Relaxed structures: Al4As3P

In Al4As3P, every Al atom was replaced by Ga or In. Each began in the structure of Al4As3P, and the atoms and the lattice relaxed within its symmetry.

Ga4As3P (P-43m), held on the lattice of Al4As3P, relaxed in PBE (VASP):
{"group": "P-43m", "cell": {"a": 5.674}, "sites": [["As", "3c", 0, 0.5, 0.5], ["Ga", "4e", 0.2452, 0.2452, 0.2452], ["P", "1a", 0, 0, 0]]}
